Crystal record: K4Pd2S3O3 (Cm)

K4Pd2S3O3 was derived from Na2PdO3 (C2/m) by replacing Na by K, then replacing 50% of the O by S in an ordered pattern.

HSE06: hybrid DFT (our DFT code), gave the structure
r2SCAN: meta-GGA DFT (our DFT code), relaxed for itself
SevenNet-l3i5: machine-learned potential, relaxed for itself
r2SCAN+rVV10: meta-GGA DFT (our DFT code), relaxed for itself

Computing times, on virtual CPUs of a shared AMD EPYC server
Method | k-points | One run
HSE06 (our DFT code) | 3×3×3 | 2.1 min on 1 CPU
r2SCAN (our DFT code) | 6×6×5 | 4 min on 1 CPU
r2SCAN+rVV10 (our DFT code) | 6×6×5 | 2.1 min on 1 CPU
DD-RSH-CAM (our DFT code) | 3×3×3 | 2.4 min on 1 CPU
G0W0@r2SCAN (VASP) | 3×3×2 | not given
evGW0@r2SCAN (VASP) | 2×2×2 | not given
SevenNet-l3i5 | n/a | under 1 s on 1 CPU
One run is the wall time to compute the 12-atom cell from scratch, at fixed geometry with those k-points, plus any analysis of its bands, orbitals and charges, which differs between methods. One run of DD-RSH-CAM (our DFT code) leaves out the run for its permittivity. Semilocal runs correct the energies, forces and stresses of HSE06 (our DFT code) for a coarse k-mesh, and a single run's time leaves them out.

The formation energy's elemental references include the S8 molecule. The HSE06 k-mesh is coarse, which can put its gap about 0.05 eV off.

Property | HSE06 | r2SCAN | SevenNet-l3i5 | r2SCAN+rVV10
Band gap (eV) | 1.71 | 0.79 | n/a | 0.76
Formation energy (eV/atom) | −0.640 | −0.806 | −0.629 | −0.853
Volume per atom (Å³) | 19.38 | 19.37 | 20.14 | 18.90
Bulk modulus (GPa) | n/a | n/a | 40 | n/a
Shear modulus (GPa) | n/a | n/a | 15 | n/a
Debye temperature from elasticity (K) | n/a | n/a | 253 | n/a

The self-consistent evGW0@r2SCAN in the program VASP gives a band gap of 1.64 eV.

At 0 K, HSE06 finds no imaginary vibration at the zone centre. Its HSE06 energy of mixing from K2PdO3 and K2PdS3 in the C2/m structure is +90 meV/atom.

Monoclinic, Cm (No. 8), with a = 6.235 Å, b = 10.643 Å, c = 7.140 Å, β = 101.0°
S 2a (0.163, 0, 0.715), 4b (0.259, 0.1995, 0.313)
O 2a (0.873, 0, 0.381), 4b (0.224, 0.3006, 0.665)
K 2a (0.975, 0, 0.074), 2a (0.542, 0, 0.510), 4b (0.487, 0.1826, 0.920)
Pd 4b (0.004, 0.1658, 0.513)

Pd has 3 O at 2.09 to 2.25 and 3 S at 2.36 to 2.37 Å.